Crystal record: Hf2Ag5Au3 (Amm2)

Hf2Ag5Au3 was built from NbAu4 (I4/mmm) by replacing Nb by Hf, then replacing 62.5% of the Au by Ag in an ordered pattern.

How was it computed?
Structure relaxed by r2SCAN in our DFT code. Relaxed separately: the hybrid HSE06 (our DFT code), PBEsol (VASP) and the machine-learned potential PET-MAD-S 1.6.

Computing times, on virtual CPUs of a shared AMD EPYC server
Method | k-points | One run
r2SCAN (our DFT code) | 6×6×6 | 3 min on 1 CPU
r2SCAN (VASP) | 6×6×6 | not given
PBEsol (VASP) | 6×6×6 | not given
r2SCAN+SOC (our DFT code) | 6×6×6 | 3.2 min on 4 CPUs
HSE06 (our DFT code) | 6×6×6 | 1.9 min on 8 CPUs
PET-MAD-S 1.6 | n/a | under 1 s on 1 CPU
One run is the wall time to compute the 10-atom cell from scratch, at fixed geometry with those k-points, plus any analysis of its bands, orbitals and charges, which differs between methods.

HSE06 tends to make a metal's bands too wide and its moments too large, so a GGA is often nearer to measurement. The density of states is a broadened average over interpolated bands, and can be 20% or more from the value at the Fermi level itself.

Where are the atoms?
The crystal is orthorhombic (Amm2). Its primitive cell in extended XYZ format, in Å:
10
Lattice="-3.5355 3.5355 0 -3.5339 -3.5339 0 1.7669 1.7669 7.2734" pbc="T T T"
Hf 0 0 0.007
Hf -1.768 1.768 7.258
Ag 0 0 2.933
Ag -3.535 0.001 2.908
Ag 0 0 5.807
Ag -3.535 0.001 5.737
Ag -1.767 -1.767 1.516
Au -1.768 1.768 4.392
Au -1.767 -1.767 4.425
Au -1.768 1.768 1.383

What does the calculation predict?
Property | r2SCAN | HSE06 | PBEsol | PET-MAD-S 1.6
Formation energy (eV/atom) | −0.105 | −0.079 | −0.137 | −0.114
Volume per atom (Å³) | 18.17 | 18.37 | 17.59 | 18.17
Density of states within 0.4 eV of E_F (states/eV per atom) | 0.48 | 0.42 | 0.48 | n/a

It has no band gap in r2SCAN. It has none in HSE06 either.

What is known of its stability?
At 0 K, PET-MAD-S 1.6 finds a vibration that is very soft or unstable. Its r2SCAN energy of mixing from HfAu4 and HfAg4 in the I4/mmm structure is −6 meV/atom.